Relaxed structures: Y3CuZn2

Films of Y3CuZn2 with (101) faces were cut to different thicknesses. Each has the bulk's composition, and bare surfaces. Indices refer to the conventional cell of the ordered crystal (P4/mmm). On the cubic axes of the simpler crystal in which Cu and Zn aren't told apart, (101) is of the type {310}. The in-plane lattice was held at the bulk's, and all atoms relaxed.

Y3CuZn2 (P4/mmm), relaxed in r2SCAN+D3(BJ)-ATM:
{"group": "P4/mmm", "cell": {"a": 3.502, "c": 10.612}, "sites": [["Cu", "1d", 0.5, 0.5, 0.5], ["Y", "1a", 0, 0, 0], ["Y", "2g", 0, 0, 0.3393], ["Zn", "2h", 0.5, 0.5, 0.1674]]}

The (101) surface of Y3CuZn2 (P4/mmm), 6.6 Å film, relaxed in r2SCAN:
12
Lattice="11.2335 0 0 0 3.5182 0 0 0 18.5428" pbc="T T F"
Zn 0.658 1.759 6.189
Y 6.355 0 6.9
Y 9.992 0 7.668
Y 2.498 0 8.008
Cu 4.808 1.759 8.324
Zn 7.545 1.759 8.98
Zn 0.356 1.759 9.563
Cu 3.093 1.759 10.219
Y 5.402 0 10.535
Y 9.143 0 10.875
Y 1.546 0 11.642
Zn 7.243 1.759 12.354

The (101) surface of Y3CuZn2 (P4/mmm), 6.6 Å film, relaxed in PBEsol:
12
Lattice="11.0665 0 0 0 3.48 0 0 0 18.5428" pbc="T T F"
Zn 0.664 1.74 6.218
Y 6.288 0 6.906
Y 9.842 0 7.691
Y 2.452 0 8.024
Cu 4.754 1.74 8.336
Zn 7.43 1.74 8.992
Zn 0.354 1.74 9.551
Cu 3.03 1.74 10.207
Y 5.332 0 10.519
Y 9.008 0 10.852
Y 1.495 0 11.637
Zn 7.119 1.74 12.325

The (101) surface of Y3CuZn2 (P4/mmm), 6.6 Å film, relaxed in r2SCAN+D3(BJ)-ATM:
12
Lattice="11.1749 0 0 0 3.5021 0 0 0 18.5428" pbc="T T F"
Zn 0.66 1.751 6.184
Y 6.329 0 6.894
Y 9.938 0 7.667
Y 2.483 0 8.006
Cu 4.787 1.751 8.327
Zn 7.506 1.751 8.98
Zn 0.354 1.751 9.563
Cu 3.073 1.751 10.216
Y 5.377 0 10.537
Y 9.097 0 10.876
Y 1.531 0 11.649
Zn 7.2 1.751 12.359

The (101) surface of Y3CuZn2 (P4/mmm), 9.9 Å film, relaxed in r2SCAN:
18
Lattice="11.2335 0 0 0 3.5182 0 0 0 21.8463" pbc="T T F"
Zn 0.969 1.759 6.393
Y 6.217 0 6.769
Y 9.937 0 7.449
Cu 4.595 1.759 8.191
Y 2.366 0 8.458
Zn 7.724 1.759 8.648
Zn 11.161 1.759 9.533
Y 5.615 0 10.15
Y 9.012 0 10.923
Cu 3.395 1.759 10.923
Y 1.175 0 11.696
Zn 6.862 1.759 12.313
Zn 10.299 1.759 13.198
Y 4.424 0 13.388
Cu 2.195 1.759 13.656
Y 8.087 0 14.397
Y 0.573 0 15.077
Zn 5.821 1.759 15.453

The (101) surface of Y3CuZn2 (P4/mmm), 9.9 Å film, relaxed in PBEsol:
18
Lattice="11.0665 0 0 0 3.48 0 0 0 21.8463" pbc="T T F"
Zn 1.044 1.74 6.462
Y 6.193 0 6.786
Y 9.832 0 7.481
Cu 4.545 1.74 8.178
Y 2.329 0 8.544
Zn 7.653 1.74 8.676
Zn 10.991 1.74 9.563
Y 5.549 0 10.123
Y 8.878 0 10.923
Cu 3.345 1.74 10.923
Y 1.14 0 11.723
Zn 6.764 1.74 12.283
Zn 10.102 1.74 13.17
Y 4.36 0 13.303
Cu 2.144 1.74 13.668
Y 7.924 0 14.365
Y 0.496 0 15.061
Zn 5.645 1.74 15.384

The (101) surface of Y3CuZn2 (P4/mmm), 9.9 Å film, relaxed in r2SCAN+D3(BJ)-ATM:
18
Lattice="11.1749 0 0 0 3.5021 0 0 0 21.8463" pbc="T T F"
Zn 0.994 1.751 6.401
Y 6.193 0 6.769
Y 9.894 0 7.45
Cu 4.571 1.751 8.193
Y 2.349 0 8.479
Zn 7.694 1.751 8.655
Zn 11.099 1.751 9.54
Y 5.591 0 10.148
Y 8.965 0 10.923
Cu 3.377 1.751 10.923
Y 1.164 0 11.698
Zn 6.83 1.751 12.307
Zn 10.236 1.751 13.191
Y 4.406 0 13.367
Cu 2.184 1.751 13.654
Y 8.036 0 14.396
Y 0.562 0 15.078
Zn 5.761 1.751 15.445

The (101) surface of Y3CuZn2 (P4/mmm), 13.2 Å film, relaxed in r2SCAN+D3(BJ)-ATM:
24
Lattice="11.1749 0 0 0 3.5021 0 0 0 25.1497" pbc="T T F"
Zn 0.875 1.751 6.277
Y 6.17 0 6.662
Y 9.914 0 7.517
Cu 4.554 1.751 8.092
Y 2.294 0 8.363
Zn 7.599 1.751 8.578
Zn 0.112 1.751 9.646
Y 5.503 0 10.081
Cu 3.196 1.751 10.598
Y 8.934 0 10.781
Y 1.248 0 11.899
Zn 6.853 1.751 12.184
Zn 9.971 1.751 12.966
Y 4.402 0 13.251
Y 7.89 0 14.369
Cu 2.453 1.751 14.552
Y 0.147 0 15.069
Zn 5.537 1.751 15.503
Zn 9.225 1.751 16.572
Y 3.356 0 16.787
Cu 1.096 1.751 17.058
Y 6.91 0 17.632
Y 10.655 0 18.488
Zn 4.775 1.751 18.872
